Relaxed structures from a DFT study of Hf on Ge's site in GeSe2 (I-42d)

They can include metastable forms and reference structures, such as a clean host or a free molecule. Learned potentials proposed many of the starting structures, and made any amorphous part.

A periodic cell (Ge15HfSe32, charge +2), relaxed in HSE06:
48
Lattice="-11.5864 0 0 0 -11.5864 0 -5.7932 -5.7932 9.6418" pbc="T T T"
Ge -11.602 -5.799 0.064
Ge -5.766 -11.577 0.152
Ge -5.794 -5.796 0.163
Se -0.935 -0.757 0.825
Se -10.715 -10.8 0.866
Se -7.216 -7.279 1.339
Se -1.428 -7.298 1.259
Se -10.21 -4.293 1.25
Se -4.36 -4.327 1.335
Se -7.22 -1.408 1.339
Se -4.326 -10.162 1.364
Ge -11.561 -2.62 2.239
Ge -11.662 -8.936 2.284
Ge -5.747 -8.693 2.527
Ge -5.823 -2.893 2.51
Se -10.01 -7.567 3.347
Se -13.15 -4.008 3.373
Se -10.11 -12.9 3.552
Se -13.018 -10.258 3.668
Se -4.276 -7.293 3.721
Se -7.292 -4.292 3.704
Se -4.525 -12.963 3.815
Se -7.041 -10.2 3.852
Ge -8.83 -14.445 4.79
Ge -2.895 -14.269 4.816
Ge -8.702 -8.899 4.806
Ge -14.372 -8.732 4.867
Se -10.391 -4.354 5.742
Se -12.773 -7.237 5.789
Se -7.414 -13.031 6.044
Se -4.219 -10.194 6.071
Se -7.418 -6.994 6.1
Se -4.147 -4.591 6.101
Se -13.016 -13.143 6.225
Se -10.166 -10.046 6.201
Ge -14.136 -5.996 7.231
Ge -8.996 -5.549 7.211
Ge -8.764 -11.594 7.34
Ge -14.426 -11.595 7.364
Hf -5.789 -5.791 7.84
Se -7.617 -15.686 8.421
Se -15.517 -7.454 8.424
Se -13.002 -15.988 8.543
Se -15.921 -13.013 8.532
Se -7.252 -10.178 8.492
Se -10.108 -7.151 8.533
Se -10.164 -13.017 8.576
Se -13.009 -10.164 8.578

A periodic cell (Ge15HfSe32), relaxed in HSE06:
48
Lattice="-11.5864 0 0 0 -11.5864 0 -5.7932 -5.7932 9.6418" pbc="T T T"
Ge -5.794 -11.58 0.018
Hf -0.005 -0.01 0.005
Se -4.369 -10.147 1.237
Se -10.069 -10.006 1.23
Se -7.209 -7.254 1.198
Se -1.408 -7.242 1.202
Se -10.187 -4.367 1.203
Se -4.373 -4.337 1.196
Se -1.535 -1.596 1.224
Se -7.215 -1.448 1.218
Ge -5.784 -8.678 2.43
Ge -11.534 -8.622 2.441
Ge -11.653 -2.981 2.43
Ge -5.796 -2.902 2.421
Se -10.19 -13.077 3.542
Se -12.978 -10.096 3.59
Se -4.314 -7.251 3.604
Se -7.26 -4.325 3.605
Se -4.372 -13.076 3.667
Se -7.21 -10.082 3.681
Se -10.135 -7.193 3.689
Se -13.064 -4.397 3.683
Ge -14.452 -8.693 4.795
Ge -8.687 -8.656 4.847
Ge -8.717 -2.877 4.775
Ge -2.911 -2.925 4.841
Se -13.056 -13.063 6.028
Se -7.297 -13.005 5.963
Se -4.293 -10.164 5.971
Se -10.123 -10.116 6.029
Se -12.987 -7.25 5.956
Se -10.17 -4.309 5.956
Se -7.289 -7.19 6.065
Se -4.297 -4.397 6.069
Ge -14.475 -11.596 7.216
Ge -8.704 -11.582 7.216
Ge -14.404 -5.843 7.209
Ge -8.754 -5.725 7.206
Se -13.016 -15.957 8.428
Se -7.35 -15.849 8.398
Se -15.936 -13.019 8.406
Se -10.13 -13.01 8.442
Se -13.044 -10.166 8.435
Se -7.238 -10.162 8.403
Se -15.777 -7.31 8.429
Se -10.139 -7.189 8.433
Ge -11.588 -11.585 9.637
Ge -5.799 -11.594 9.609

A periodic cell (Ge15HfSe32, charge -1, net moment 1 μB), relaxed in HSE06:
48
Lattice="-11.5864 0 0 0 -11.5864 0 -5.7932 -5.7932 9.6418" pbc="T T T"
Ge -5.794 -11.574 0.046
Hf -11.757 -11.377 0.513
Se -9.78 -9.792 0.932
Se -4.378 -4.336 1.15
Se -1.551 -1.858 1.142
Se -7.251 -7.243 1.155
Se -10.147 -4.406 1.241
Se -7.228 -1.446 1.237
Se -4.395 -10.124 1.282
Se -1.299 -7.255 1.259
Ge -11.268 -8.652 2.31
Ge -5.823 -8.627 2.434
Ge -5.788 -2.914 2.402
Ge -11.672 -3.08 2.47
Se -12.599 -10.428 3.015
Se -10.232 -13.136 3.579
Se -4.378 -7.234 3.635
Se -7.25 -4.346 3.579
Se -4.337 -13.137 3.664
Se -7.249 -10.032 3.693
Se -10.19 -7.199 3.831
Se -13.035 -4.486 3.797
Ge -2.824 -8.783 4.648
Ge -8.703 -2.919 4.777
Ge -8.67 -8.62 4.929
Ge -14.494 -2.988 4.889
Se -7.281 -13.028 5.939
Se -4.341 -10.144 5.935
Se -13.074 -13.028 5.991
Se -10.109 -4.357 6.005
Se -10.106 -10.119 6.073
Se -13.131 -7.265 6.055
Se -7.228 -7.223 6.17
Se -4.336 -4.362 6.161
Ge -14.519 -11.558 7.155
Ge -8.692 -11.624 7.215
Ge -8.678 -5.734 7.307
Ge -14.523 -5.878 7.35
Se -12.961 -15.982 8.384
Se -15.933 -12.996 8.37
Se -13.045 -10.165 8.386
Se -7.226 -10.195 8.387
Se -7.375 -15.815 8.535
Se -10.127 -13.026 8.46
Se -10.107 -7.188 8.501
Se -15.995 -7.094 8.706
Ge -17.358 -11.592 9.618
Ge -11.612 -11.584 9.612

A periodic cell (Ge15HfSe32, charge -2), relaxed in HSE06:
48
Lattice="-11.5864 0 0 0 -11.5864 0 -5.7932 -5.7932 9.6418" pbc="T T T"
Ge -0.012 -5.855 0.007
Ge -5.763 -11.502 0.122
Hf -11.67 -11.435 0.383
Se -9.768 -9.742 0.783
Se -1.523 -1.91 1.039
Se -7.26 -7.242 1.147
Se -4.393 -4.327 1.147
Se -1.326 -7.312 1.309
Se -10.178 -4.459 1.272
Se -7.195 -1.406 1.29
Se -4.371 -10.082 1.408
Ge -11.296 -8.802 2.267
Ge -5.776 -2.908 2.432
Ge -5.822 -8.544 2.514
Ge -11.677 -3.065 2.452
Se -12.483 -10.719 2.799
Se -10.213 -13.134 3.565
Se -7.284 -10.042 3.645
Se -7.234 -4.366 3.591
Se -4.334 -13.11 3.683
Se -10.274 -7.317 3.818
Se -4.567 -7.11 3.821
Se -13.035 -4.451 3.803
Ge -2.747 -8.685 4.493
Ge -8.726 -2.955 4.759
Ge -14.482 -14.536 4.914
Ge -8.698 -8.667 4.918
Se -7.315 -13.058 5.938
Se -13.105 -12.969 6.024
Se -4.321 -9.974 5.965
Se -13.092 -7.182 6.041
Se -10.14 -4.403 5.968
Se -10.119 -10.152 6.097
Se -7.287 -7.257 6.184
Se -4.282 -4.324 6.228
Ge -14.578 -11.452 7.131
Ge -8.717 -11.669 7.237
Ge -8.715 -5.748 7.308
Ge -14.42 -5.847 7.37
Se -15.918 -12.962 8.362
Se -7.271 -10.241 8.433
Se -13.031 -10.123 8.374
Se -12.919 -15.909 8.461
Se -7.347 -15.837 8.455
Se -10.16 -13.054 8.488
Se -10.129 -7.162 8.564
Se -15.859 -7.164 8.666
Ge -11.641 -11.57 9.608

A periodic cell (Ge15HfSe32, charge -3, net moment 1 μB), relaxed in HSE06:
48
Lattice="-11.5864 0 0 0 -11.5864 0 -5.7932 -5.7932 9.6418" pbc="T T T"
Ge -11.559 -5.779 0.044
Ge -5.811 -11.624 0.092
Hf -11.554 -11.794 0.391
Se -1.912 -1.877 0.812
Se -10.03 -9.761 0.986
Se -4.291 -4.337 1.126
Se -7.174 -7.258 1.177
Se -4.354 -10.205 1.316
Se -1.393 -7.187 1.287
Se -10.292 -4.306 1.359
Se -7.179 -1.509 1.366
Ge -11.949 -2.808 2.264
Ge -5.784 -8.7 2.436
Ge -11.453 -8.618 2.425
Ge -5.715 -3.011 2.495
Se -10.743 -12.488 2.813
Se -12.95 -10.145 3.514
Se -4.326 -7.265 3.609
Se -4.288 -13.1 3.66
Se -7.229 -10.093 3.678
Se -10.112 -7.193 3.788
Se -6.964 -4.453 3.795
Se -12.978 -4.293 3.821
Ge -8.759 -2.855 4.474
Ge -14.371 -8.687 4.719
Ge -8.664 -8.664 4.908
Ge -14.513 -14.517 4.956
Se -12.942 -7.227 5.82
Se -4.234 -10.125 5.945
Se -7.216 -13.217 6.03
Se -10.031 -10.232 6.041
Se -10.027 -4.391 5.955
Se -13.046 -13.042 6.107
Se -7.275 -7.295 6.218
Se -4.299 -4.32 6.247
Ge -8.562 -11.737 7.165
Ge -14.437 -11.517 7.246
Ge -14.392 -5.898 7.311
Ge -8.726 -5.73 7.321
Se -10.115 -13.052 8.418
Se -7.189 -10.238 8.367
Se -10.272 -7.226 8.396
Se -15.825 -12.947 8.498
Se -12.979 -10.122 8.476
Se -15.861 -7.34 8.533
Se -13.018 -15.949 8.59
Se -7.334 -16.011 8.658
Ge -11.521 -11.599 9.629

A periodic cell (Ge15HfSe32, charge +1, net moment 1 μB), relaxed in HSE06:
48
Lattice="-11.5864 0 0 0 -11.5864 0 -5.7932 -5.7932 9.6418" pbc="T T T"
Ge -0.096 -5.793 0.033
Ge -5.707 -11.598 0.092
Ge -5.81 -5.835 0.151
Se -0.911 -0.725 0.876
Se -10.729 -10.729 1.05
Se -10.256 -4.288 1.181
Se -7.169 -1.458 1.24
Se -4.339 -10.15 1.333
Se -7.242 -7.291 1.345
Se -1.522 -7.239 1.258
Se -4.351 -4.371 1.309
Ge -11.542 -2.615 2.242
Ge -11.765 -8.863 2.334
Ge -5.836 -8.786 2.53
Ge -5.782 -2.904 2.474
Se -10.063 -7.599 3.291
Se -13.116 -3.992 3.392
Se -10.05 -12.951 3.55
Se -7.254 -4.319 3.639
Se -7.178 -10.321 3.698
Se -13.131 -10.235 3.659
Se -4.394 -7.344 3.734
Se -4.499 -12.981 3.793
Ge -14.472 -14.282 4.844
Ge -8.732 -8.906 4.829
Ge -8.759 -2.901 4.782
Ge -14.456 -8.727 4.891
Se -12.795 -7.27 5.759
Se -10.246 -4.429 5.762
Se -4.102 -4.59 5.989
Se -7.401 -13.063 6.066
Se -10.273 -10.252 6.053
Se -4.287 -10.172 6.129
Se -13.033 -13.066 6.212
Se -7.111 -6.891 6.376
Ge -14.084 -5.95 7.189
Ge -8.833 -11.632 7.291
Ge -8.808 -5.518 7.289
Ge -14.472 -11.582 7.387
Hf -5.683 -5.549 7.998
Se -7.315 -10.186 8.42
Se -15.476 -7.333 8.428
Se -12.909 -15.972 8.481
Se -15.964 -13.018 8.542
Se -10.026 -7.152 8.49
Se -7.622 -15.572 8.589
Se -10.192 -13.066 8.572
Se -13.039 -10.176 8.609

A periodic cell (Ge15HfSe32, charge +2), relaxed in DD-RSH-CAM:
48
Lattice="-11.5864 0 0 0 -11.5864 0 -5.7932 -5.7932 9.6418" pbc="T T T"
Ge -5.765 -11.577 0.148
Ge -11.602 -5.8 0.059
Ge -5.794 -5.796 0.158
Se -0.927 -0.759 0.833
Se -10.723 -10.8 0.871
Se -10.221 -4.29 1.247
Se -7.206 -7.279 1.34
Se -1.418 -7.301 1.255
Se -4.371 -4.327 1.337
Se -7.212 -1.407 1.338
Se -4.334 -10.163 1.365
Ge -11.559 -2.619 2.245
Ge -11.662 -8.939 2.289
Ge -5.744 -8.692 2.531
Ge -5.826 -2.893 2.515
Se -10.008 -7.569 3.342
Se -13.153 -4.007 3.366
Se -10.11 -12.898 3.553
Se -13.02 -10.261 3.666
Se -4.275 -7.292 3.723
Se -7.292 -4.294 3.705
Se -4.526 -12.968 3.819
Se -7.039 -10.196 3.853
Ge -8.828 -14.443 4.785
Ge -2.896 -14.274 4.814
Ge -8.7 -8.895 4.803
Ge -14.372 -8.733 4.861
Se -10.385 -4.351 5.74
Se -12.778 -7.241 5.79
Se -7.423 -13.027 6.045
Se -4.209 -10.192 6.072
Se -7.431 -6.994 6.1
Se -4.137 -4.592 6.098
Se -13.027 -13.143 6.226
Se -10.157 -10.045 6.2
Ge -14.131 -5.996 7.233
Ge -9.002 -5.549 7.213
Ge -8.764 -11.593 7.344
Ge -14.427 -11.595 7.369
Hf -5.79 -5.792 7.84
Se -7.623 -15.688 8.419
Se -15.512 -7.451 8.422
Se -12.998 -15.988 8.54
Se -15.92 -13.014 8.533
Se -7.253 -10.179 8.494
Se -10.112 -7.151 8.529
Se -10.164 -13.017 8.575
Se -13.009 -10.164 8.577

A periodic cell (Ge15HfSe32, charge +1, net moment 1 μB), relaxed in DD-RSH-CAM:
48
Lattice="-11.5864 0 0 0 -11.5864 0 -5.7932 -5.7932 9.6418" pbc="T T T"
Ge -0.104 -5.793 0.028
Ge -5.709 -11.598 0.091
Ge -5.813 -5.833 0.145
Se -0.901 -0.726 0.885
Se -10.738 -10.728 1.066
Se -10.267 -4.28 1.165
Se -7.162 -1.461 1.24
Se -4.341 -10.152 1.331
Se -7.23 -7.297 1.344
Se -1.522 -7.241 1.257
Se -4.356 -4.374 1.309
Ge -11.54 -2.613 2.248
Ge -11.774 -8.865 2.341
Ge -5.829 -8.789 2.533
Ge -5.785 -2.911 2.479
Se -10.061 -7.602 3.273
Se -13.121 -3.987 3.382
Se -10.045 -12.95 3.547
Se -7.263 -4.325 3.636
Se -7.174 -10.325 3.696
Se -13.143 -10.235 3.658
Se -4.397 -7.34 3.737
Se -4.516 -12.985 3.803
Ge -14.482 -14.289 4.84
Ge -8.73 -8.906 4.805
Ge -8.76 -2.905 4.778
Ge -14.464 -8.728 4.892
Se -12.792 -7.287 5.761
Se -10.236 -4.431 5.772
Se -10.26 -10.243 6.046
Se -4.081 -4.6 5.976
Se -7.404 -13.062 6.057
Se -4.283 -10.168 6.143
Se -13.047 -13.068 6.208
Se -7.103 -6.892 6.408
Ge -14.067 -5.955 7.188
Ge -8.833 -11.635 7.286
Ge -8.802 -5.517 7.303
Ge -14.474 -11.587 7.393
Hf -5.675 -5.524 8.005
Se -7.323 -10.188 8.416
Se -15.472 -7.318 8.432
Se -12.892 -15.967 8.464
Se -15.969 -13.018 8.548
Se -10.026 -7.149 8.495
Se -7.628 -15.563 8.602
Se -10.2 -13.063 8.563
Se -13.04 -10.173 8.603

A periodic cell (Ge15HfSe32), relaxed in DD-RSH-CAM:
48
Lattice="-11.5864 0 0 0 -11.5864 0 -5.7932 -5.7932 9.6418" pbc="T T T"
Ge -5.794 -11.58 0.018
Hf -0.005 -0.01 0.005
Se -4.374 -10.147 1.237
Se -10.07 -10.004 1.236
Se -7.206 -7.254 1.198
Se -1.405 -7.241 1.202
Se -10.19 -4.368 1.205
Se -4.377 -4.337 1.198
Se -1.536 -1.599 1.227
Se -7.213 -1.448 1.217
Ge -5.784 -8.677 2.428
Ge -11.533 -8.619 2.441
Ge -11.654 -2.982 2.431
Ge -5.797 -2.901 2.419
Se -10.19 -13.086 3.544
Se -12.977 -10.089 3.59
Se -4.314 -7.257 3.605
Se -7.259 -4.32 3.605
Se -4.371 -13.083 3.667
Se -7.21 -10.076 3.68
Se -10.134 -7.198 3.691
Se -13.064 -4.393 3.685
Ge -14.452 -8.694 4.797
Ge -8.687 -8.657 4.849
Ge -8.716 -2.878 4.776
Ge -2.91 -2.925 4.843
Se -13.058 -13.063 6.03
Se -7.301 -13.006 5.964
Se -4.292 -10.163 5.97
Se -10.122 -10.116 6.028
Se -12.99 -7.251 5.955
Se -10.169 -4.308 5.954
Se -7.294 -7.189 6.065
Se -4.293 -4.397 6.067
Ge -14.476 -11.595 7.214
Ge -8.705 -11.581 7.214
Ge -14.402 -5.843 7.205
Ge -8.756 -5.723 7.202
Se -13.016 -15.963 8.429
Se -7.353 -15.851 8.393
Se -15.935 -13.013 8.406
Se -10.129 -13.005 8.441
Se -13.043 -10.174 8.436
Se -7.238 -10.17 8.404
Se -15.773 -7.308 8.424
Se -10.138 -7.183 8.432
Ge -11.586 -11.585 9.639
Ge -5.798 -11.594 9.612

A periodic cell (Ge15HfSe32, charge -1, net moment 1 μB), relaxed in DD-RSH-CAM:
48
Lattice="-11.5864 0 0 0 -11.5864 0 -5.7932 -5.7932 9.6418" pbc="T T T"
Ge -5.794 -11.575 0.043
Hf -11.754 -11.376 0.513
Se -9.779 -9.786 0.935
Se -1.549 -1.861 1.147
Se -7.246 -7.242 1.154
Se -10.152 -4.407 1.243
Se -4.385 -4.337 1.151
Se -7.221 -1.446 1.237
Se -4.406 -10.125 1.286
Se -1.297 -7.254 1.256
Ge -11.269 -8.65 2.308
Ge -5.825 -8.626 2.436
Ge -5.789 -2.914 2.403
Ge -11.671 -3.081 2.472
Se -12.601 -10.421 3.011
Se -10.232 -13.143 3.583
Se -4.379 -7.236 3.635
Se -7.249 -4.343 3.581
Se -4.338 -13.141 3.664
Se -7.247 -10.032 3.692
Se -10.188 -7.206 3.832
Se -13.033 -4.484 3.797
Ge -2.827 -8.777 4.654
Ge -8.703 -2.92 4.779
Ge -8.667 -8.621 4.928
Ge -14.493 -2.989 4.887
Se -7.287 -13.027 5.94
Se -4.337 -10.144 5.935
Se -13.079 -13.03 5.991
Se -10.11 -4.358 6.001
Se -10.101 -10.118 6.069
Se -13.134 -7.266 6.06
Se -7.236 -7.221 6.173
Se -4.332 -4.362 6.158
Ge -14.517 -11.558 7.154
Ge -8.692 -11.621 7.215
Ge -14.524 -5.876 7.349
Ge -8.682 -5.73 7.305
Se -12.962 -15.986 8.384
Se -15.932 -12.991 8.368
Se -13.045 -10.17 8.387
Se -7.226 -10.201 8.389
Se -7.375 -15.818 8.53
Se -10.125 -13.022 8.458
Se -10.107 -7.185 8.498
Se -15.989 -7.095 8.701
Ge -17.356 -11.593 9.619
Ge -11.611 -11.585 9.61

A periodic cell (Ge15HfSe32, charge -2), relaxed in DD-RSH-CAM:
48
Lattice="-11.5864 0 0 0 -11.5864 0 -5.7932 -5.7932 9.6418" pbc="T T T"
Ge -0.012 -5.856 0.01
Ge -5.759 -11.501 0.12
Hf -11.669 -11.439 0.382
Se -9.782 -9.744 0.796
Se -1.523 -1.91 1.036
Se -7.259 -7.237 1.149
Se -4.397 -4.331 1.149
Se -1.323 -7.31 1.313
Se -10.188 -4.459 1.276
Se -7.187 -1.405 1.289
Se -4.377 -10.081 1.408
Ge -11.302 -8.803 2.28
Ge -5.776 -2.911 2.43
Ge -5.824 -8.54 2.512
Ge -11.681 -3.057 2.451
Se -12.483 -10.718 2.805
Se -10.21 -13.137 3.568
Se -7.282 -10.036 3.646
Se -7.231 -4.364 3.59
Se -4.334 -13.12 3.682
Se -10.269 -7.32 3.821
Se -4.57 -7.109 3.814
Se -13.04 -4.443 3.796
Ge -2.75 -8.677 4.491
Ge -8.722 -2.955 4.756
Ge -8.696 -8.669 4.918
Ge -14.481 -2.951 4.913
Se -7.32 -13.059 5.937
Se -13.111 -12.971 6.027
Se -4.314 -9.977 5.96
Se -13.096 -7.181 6.045
Se -10.131 -4.397 5.969
Se -10.112 -10.155 6.096
Se -7.295 -7.254 6.183
Se -4.277 -4.33 6.22
Ge -14.576 -11.448 7.131
Ge -8.717 -11.673 7.236
Ge -8.717 -5.745 7.307
Ge -14.419 -5.846 7.371
Se -15.918 -12.952 8.36
Se -7.267 -10.253 8.429
Se -13.031 -10.128 8.381
Se -12.912 -15.912 8.461
Se -7.343 -15.847 8.453
Se -10.158 -13.053 8.488
Se -10.13 -7.157 8.559
Se -15.862 -7.16 8.657
Ge -11.639 -11.572 9.608

A periodic cell (Ge15HfSe32, charge -3, net moment 1 μB), relaxed in DD-RSH-CAM:
48
Lattice="-11.5864 0 0 0 -11.5864 0 -5.7932 -5.7932 9.6418" pbc="T T T"
Ge -11.555 -5.783 0.046
Ge -5.811 -11.627 0.089
Hf -11.55 -11.786 0.38
Se -1.894 -1.872 0.816
Se -10.033 -9.763 0.984
Se -4.297 -4.341 1.129
Se -7.173 -7.253 1.18
Se -4.368 -10.204 1.316
Se -1.385 -7.186 1.289
Se -10.295 -4.309 1.365
Se -7.173 -1.509 1.366
Ge -11.943 -2.805 2.273
Ge -5.789 -8.696 2.438
Ge -11.45 -8.622 2.428
Ge -5.713 -3.01 2.496
Se -10.737 -12.487 2.808
Se -12.953 -10.141 3.53
Se -4.332 -7.269 3.611
Se -4.286 -13.104 3.666
Se -7.227 -10.092 3.679
Se -10.105 -7.199 3.79
Se -6.956 -4.454 3.791
Se -12.984 -4.292 3.816
Ge -8.758 -2.864 4.466
Ge -14.379 -8.687 4.722
Ge -8.66 -8.665 4.906
Ge -14.513 -14.52 4.956
Se -12.955 -7.228 5.826
Se -4.235 -10.125 5.949
Se -7.232 -13.214 6.022
Se -10.025 -10.228 6.045
Se -10.024 -4.384 5.957
Se -13.054 -13.044 6.111
Se -7.285 -7.287 6.213
Se -4.294 -4.326 6.242
Ge -8.569 -11.74 7.168
Ge -14.438 -11.512 7.247
Ge -14.392 -5.896 7.308
Ge -8.732 -5.724 7.322
Se -10.113 -13.052 8.427
Se -7.181 -10.252 8.363
Se -10.276 -7.225 8.393
Se -15.822 -12.941 8.495
Se -12.978 -10.125 8.477
Se -15.857 -7.328 8.521
Se -13.015 -15.959 8.583
Se -7.331 -16.011 8.65
Ge -11.522 -11.6 9.631
